Relaxed structures: Sc4InC2S

One point defect at a time was put into Sc4InC2S: S-on-In antisite; N interstitial. The perfect cell has 32 atoms. Its lattice was held, and the atoms relaxed.

Sc4InC2S (P-6m2), relaxed in r2SCAN+rVV10:
{"group": "P-6m2", "cell": {"a": 3.389, "c": 13.591}, "sites": [["C", "2i", "2/3", "1/3", 0.279], ["In", "1a", 0, 0, 0], ["S", "1d", "1/3", "2/3", 0.5], ["Sc", "2g", 0, 0, 0.3702], ["Sc", "2h", "1/3", "2/3", 0.1906]]}

A neutral S-on-In antisite in Sc4InC2S (P-6m2), 32-atom cell, relaxed in r2SCAN:
{"group": "P-6m2", "cell": {"a": 6.796, "c": 13.632}, "sites": [["C", "2i", "2/3", "1/3", 0.2769], ["C", "6n", 0.1679, 0.3357, 0.2754], ["In", "3j", 0.3264, 0.1632, 0], ["S", "1b", 0, 0, 0.5], ["S", "1c", "1/3", "2/3", 0], ["S", "3k", 0.0002, 0.5001, 0.5], ["Sc", "2g", 0, 0, 0.1901], ["Sc", "2h", "1/3", "2/3", 0.368], ["Sc", "6n", 0.3344, 0.1672, 0.3691], ["Sc", "6n", 0.5013, 0.0025, 0.188]]}

A neutral S-on-In antisite in Sc4InC2S (P-6m2), 32-atom cell, relaxed in PBEsol:
{"group": "P-6m2", "cell": {"a": 6.723, "c": 13.539}, "sites": [["C", "2i", "2/3", "1/3", 0.2768], ["C", "6n", 0.1678, 0.3356, 0.2756], ["In", "3j", 0.3273, 0.1637, 0], ["S", "1b", 0, 0, 0.5], ["S", "1c", "1/3", "2/3", 0], ["S", "3k", 0.0001, 0.5001, 0.5], ["Sc", "2g", 0, 0, 0.1906], ["Sc", "2h", "1/3", "2/3", 0.3689], ["Sc", "6n", 0.3345, 0.1672, 0.3697], ["Sc", "6n", 0.5009, 0.0019, 0.1882]]}

A neutral S-on-In antisite in Sc4InC2S (P-6m2), 32-atom cell, relaxed in r2SCAN+rVV10:
{"group": "P-6m2", "cell": {"a": 6.777, "c": 13.591}, "sites": [["C", "2i", "2/3", "1/3", 0.2765], ["C", "6n", 0.1679, 0.3357, 0.2751], ["In", "3j", 0.3262, 0.1631, 0], ["S", "1b", 0, 0, 0.5], ["S", "1c", "1/3", "2/3", 0], ["S", "3k", 0.0002, 0.5001, 0.5], ["Sc", "2g", 0, 0, 0.1895], ["Sc", "2h", "1/3", "2/3", 0.3679], ["Sc", "6n", 0.3344, 0.1672, 0.3689], ["Sc", "6n", 0.5011, 0.0023, 0.1872]]}

A neutral N interstitial in Sc4InC2S (P-6m2), 32-atom cell, relaxed in r2SCAN:
{"group": "P3m1", "cell": {"a": 6.796, "c": 13.632}, "sites": [["C", "1b", "1/3", "2/3", 0.2788], ["C", "1b", "1/3", "2/3", 0.7098], ["C", "3d", 0.3324, 0.1662, 0.2788], ["C", "3d", 0.3385, 0.1692, 0.7202], ["In", "1a", 0, 0, 0.998], ["In", "3d", 0.5068, 0.0135, 0.0055], ["N", "1b", "1/3", "2/3", 0.8119], ["S", "1c", "2/3", "1/3", 0.4977], ["S", "3d", 0.1662, 0.3323, 0.4992], ["Sc", "1a", 0, 0, 0.37], ["Sc", "1a", 0, 0, 0.6292], ["Sc", "1c", "2/3", "1/3", 0.1936], ["Sc", "1c", "2/3", "1/3", 0.8074], ["Sc", "3d", 0.0015, 0.5008, 0.3698], ["Sc", "3d", 0.1589, 0.3178, 0.8118], ["Sc", "3d", 0.1665, 0.333, 0.1907], ["Sc", "3d", 0.5026, 0.0051, 0.6279]]}

A neutral N interstitial in Sc4InC2S (P-6m2), 32-atom cell, relaxed in PBEsol:
{"group": "P3m1", "cell": {"a": 6.723, "c": 13.539}, "sites": [["C", "1b", "1/3", "2/3", 0.2785], ["C", "1b", "1/3", "2/3", 0.7122], ["C", "3d", 0.3325, 0.1663, 0.2785], ["C", "3d", 0.3386, 0.1693, 0.7199], ["In", "1a", 0, 0, 0.9984], ["In", "3d", 0.5058, 0.0117, 0.005], ["N", "1b", "1/3", "2/3", 0.8147], ["S", "1c", "2/3", "1/3", 0.498], ["S", "3d", 0.1663, 0.3325, 0.4993], ["Sc", "1a", 0, 0, 0.3706], ["Sc", "1a", 0, 0, 0.6278], ["Sc", "1c", "2/3", "1/3", 0.1935], ["Sc", "1c", "2/3", "1/3", 0.8069], ["Sc", "3d", 0.0013, 0.5007, 0.3702], ["Sc", "3d", 0.1581, 0.3161, 0.8114], ["Sc", "3d", 0.1663, 0.3326, 0.1909], ["Sc", "3d", 0.5024, 0.0047, 0.6272]]}

A neutral N interstitial in Sc4InC2S (P-6m2), 32-atom cell, relaxed in r2SCAN+rVV10:
{"group": "P3m1", "cell": {"a": 6.777, "c": 13.591}, "sites": [["C", "1b", "1/3", "2/3", 0.2785], ["C", "1b", "1/3", "2/3", 0.7103], ["C", "3d", 0.3324, 0.1662, 0.2785], ["C", "3d", 0.3384, 0.1692, 0.7204], ["In", "1a", 0, 0, 0.9983], ["In", "3d", 0.5066, 0.0133, 0.0052], ["N", "1b", "1/3", "2/3", 0.8126], ["S", "1c", "2/3", "1/3", 0.4977], ["S", "3d", 0.1662, 0.3324, 0.4992], ["Sc", "1a", 0, 0, 0.3699], ["Sc", "1a", 0, 0, 0.6292], ["Sc", "1c", "2/3", "1/3", 0.193], ["Sc", "1c", "2/3", "1/3", 0.808], ["Sc", "3d", 0.0015, 0.5007, 0.3696], ["Sc", "3d", 0.1587, 0.3174, 0.8125], ["Sc", "3d", 0.1665, 0.333, 0.19], ["Sc", "3d", 0.5026, 0.0052, 0.6279]]}
